Computed properties of MnAu2Ag6 (P-1)

The starting structure is a calculated one from the Alexandria database (agm005674274).

How was it computed?
The geometry is from PBEsol (our DFT code, 420 eV cutoff) under symmetry constraints. Single-point runs followed with the hybrid HSE06 (our DFT code). Values from the machine-learned potential SevenNet-l3i5 follow a separate relaxation.

Computing times, on virtual CPUs of a shared AMD EPYC server
Method | k-points | One run
PBEsol (our DFT code) | 9×6×6 | 2.2 min on 2 CPUs
r2SCAN (GPAW) | 9×6×6 | not given
v2-sregTM (VASP) | 9×6×6 | not given
HSE06 (our DFT code) | 9×6×6 | 79 s on 16 CPUs
HISS (our DFT code) | 9×6×6 | 93 s on 16 CPUs
SevenNet-l3i5 | n/a | under 1 s on 1 CPU
PBEsol+DMFT (w2dynamics) | 10×6×6 | not given
One run is the wall time to compute the 9-atom cell from scratch, at fixed geometry with those k-points, plus any analysis of its bands, orbitals and charges, which differs between methods. DMFT's k-points and times are for primitive cells, which can have fewer atoms, and one run covers its bands and all the iterations of its loop.

The relaxed crystal lies within 0.1 Å of the higher symmetry C2/m. In a test of crystals so near a higher symmetry, about one in twenty had stopped over 1 meV per atom short of its minimum. The formation energy's elemental references include antiferromagnetic fcc Mn. HSE06 tends to make a metal's bands too wide and its moments too large, so a GGA is often nearer to measurement. The density of states is a broadened average over interpolated bands, and can be 20% or more from the value at the Fermi level itself. Bulk MnAu2Ag6 was computed with parallel spins. At its relaxed geometry under PBEsol, the lower of two antiparallel starts ends about 15 meV per magnetic atom higher, and no other order was tried. The k-mesh alone can make changes of about 3% in the density of states, so its trend here is hardly resolved.

Where are the atoms?
Triclinic, P-1 (No. 2), with a = 3.997 Å, b = 6.346 Å, c = 6.484 Å, α = 107.8°, β = 107.8°, γ = 90.1°
Mn 1a (0, 0, 0)
Ag 2i (0.111, 0.668, 0.222), 2i (0.222, 0.333, 0.444), 2i (0.667, 0.002, 0.333)
Au 2i (0.553, 0.323, 0.106)

What is known of its stability?
At 0 K, PBEsol finds no imaginary vibration at the zone centre.

What does the calculation predict?
Property | PBEsol | HSE06 | SevenNet-l3i5
Formation energy (eV/atom) | 0.016 | n/a | −0.012
Spin moment per atom (μB) | 0.47 | 0.51 | n/a
Volume per atom (Å³) | 16.47 | n/a | 17.78
Bulk modulus (GPa) | 129 | n/a | 102
Density of states at E_F (states/eV per atom) | 0.35 | 0.25 | n/a
Shear modulus (GPa) | 36 | n/a | 20

It has no band gap in PBEsol. It has none in HSE06 or HISS either. Dynamical mean-field theory (PBEsol+DMFT in w2dynamics; U = 6 eV and J = 0.76 eV on Mn d) describes the paramagnet at 600 K. Such results depend on U and J. The paramagnet is a metal whose carriers scatter strongly off the large moments of Mn, so no mass enhancement is given. It has unscreened d moments of up to 3.8 μB.